Computed properties of Cu2Ag4Au2Al (Cm)

This crystal was built from Ag8Al (I4/mmm) by replacing 50% of the Ag by Au in an ordered pattern, then replacing 50% of the Au by Cu in an ordered pattern.

Method
We optimised the atoms and lattice with plane-wave r2SCAN in our DFT code, keeping the symmetry. For comparison we relaxed it with the hybrid HSE06 (our DFT code), PBEsol (our DFT code) and the machine-learned potential PET-OMat-S.

Computing times, on virtual CPUs of a shared AMD EPYC server
Method | k-points | One run
r2SCAN (our DFT code) | 8×8×8 | 4.6 min on 1 CPU
r2SCAN (VASP) | 8×8×8 | not given
PBEsol (our DFT code) | 8×8×8 | 3.4 min on 1 CPU
r2SCAN+D3(BJ)-ATM+SOC (our DFT code) | 8×8×8 | 2.8 min on 6 CPUs
HSE06 (our DFT code) | 8×8×8 | 1.9 min on 16 CPUs
HSE12 (our DFT code) | 8×8×8 | 1.9 min on 16 CPUs
PET-OMat-S | n/a | under 1 s on 1 CPU
One run is the wall time to compute the 9-atom cell from scratch, at fixed geometry with those k-points, plus any analysis of its bands, orbitals and charges, which differs between methods.

HSE06 tends to make a metal's bands too wide and its moments too large, so a GGA is often nearer to measurement. The density of states is a broadened average over interpolated bands, and can be 20% or more from the value at the Fermi level itself.

Structure
data_Cu2Ag4Au2Al
_symmetry_space_group_name_H-M 'Cm'
_symmetry_Int_Tables_number 8
_cell_length_a 11.746
_cell_length_b 3.946
_cell_length_c 8.473
_cell_angle_alpha 90
_cell_angle_beta 133.62
_cell_angle_gamma 90
loop_
_atom_site_label
_atom_site_fract_x
_atom_site_fract_y
_atom_site_fract_z
Al1 0.9958 0 0.0002
Au1 0.3466 0 0.9998
Ag1 0.6612 0 0.9974
Cu1 0.3319 0 0.6665
Ag2 0.6682 0 0.3426
Ag3 0.9958 0 0.6711
Cu2 0.9997 0 0.3314
Au2 0.3339 0 0.3304
Ag4 0.6669 0 0.6607

Stability
At 0 K, PET-OMat-S finds no imaginary vibration in a supercell of 72 atoms. Its r2SCAN energy of mixing from Ag4Au4Al and Cu4Ag4Al in the Cm structure is −9 meV/atom.

Properties
Method | Formation energy (eV/atom) | Volume per atom (Å³) | Bulk modulus (GPa) | Density of states within 0.4 eV of E_F (states/eV per atom)
r2SCAN | −0.042 | 15.79 | n/a | 0.28
HSE06 | −0.066 | 16.11 | n/a | 0.24
PBEsol | −0.065 | 15.38 | n/a | 0.30
PET-OMat-S | −0.062 | 16.21 | 109 | n/a

It has no band gap in r2SCAN. It has none in HSE06 or HSE12 either.